Crystal record: Nd2Fe15Co2 (R-3m)

The starting structure is Materials Project mp-1190182.

VASP relaxed the atoms and the lattice in PBE, with PBE PAW potentials (Fe_pv, Co, Nd_3), a 520 eV cutoff, Gaussian smearing of 0.1 eV and 4×4×4 k-points along the computed cell's own vectors. The spins are collinear and spin–orbit coupling is left out, so no moment has an orbital part. An atom's moment is the part within a sphere round it, so the atoms' moments needn't add up to the cell's. In a test, such moments on V to Ni lay typically 0.2 to 0.4 μB from measured ordered moments.

Computing times, on virtual CPUs of a shared server
Method | k-points | Work | Runs | Total CPU time
PBE (VASP) | 4×4×4 | 1 cell of 19 atoms, relaxed | 2 | 53 min
A total includes any relaxation, mostly from another method's geometry, and further runs for band edges, spin states, other properties or references, whose cells and meshes can differ.

The 4f electrons of Nd are frozen in the core, as in Nd³⁺, so no computed moment includes theirs. By Hund's rules the free ion has 3.27 μB, from spin and orbit together, and a crystal's field can lower that. The PBE formation energy is against the pure elements, each relaxed by the same method, and has no fitted corrections. In a test on known compounds, such values lay typically 0.05 eV per atom from measured enthalpies, and over 0.18 in one case of ten.

Property | Method and value
Net spin moment of the 19-atom cell, without the 4f electrons of Nd | PBE gives 38.63 μB
Formation energy | PBE gives 0.047 eV/atom
Volume | PBE gives 13.85 Å³ per atom

In PBE the state given has parallel spins, and no gap or one of under 0.1 eV. Its spins started with sizes of 3 μB on Fe and 2.5 μB on Co. The crystal was relaxed from a start with parallel spins. No other order was tried, so the true one is left open. The relaxation kept the symmetry of the atoms and their starting spins. Any distortions of under 0.02 Å were then averaged out.

As the formation energy is positive, the crystal is unstable against its elements in this method.

The crystal is trigonal, R-3m (No. 166, hexagonal axes), with a = 8.536 Å, c = 12.510 Å. These and the sites are of the conventional cell, and the computed one has 19 atoms.

Element | Site | Position | Spin moment in PBE, without the 4f electrons of Nd (μB)
Fe | 9d | 0, 1/2, 1/2 | 2.30
Fe | 18f | 0, 0.2904, 0 | 2.51
Fe | 18h | 0.5016, 0.0032, 0.1576 | 2.45
Co | 6c | 0, 0, 0.0933 | 1.76
Nd | 6c | 0, 0, 0.3411 | −0.28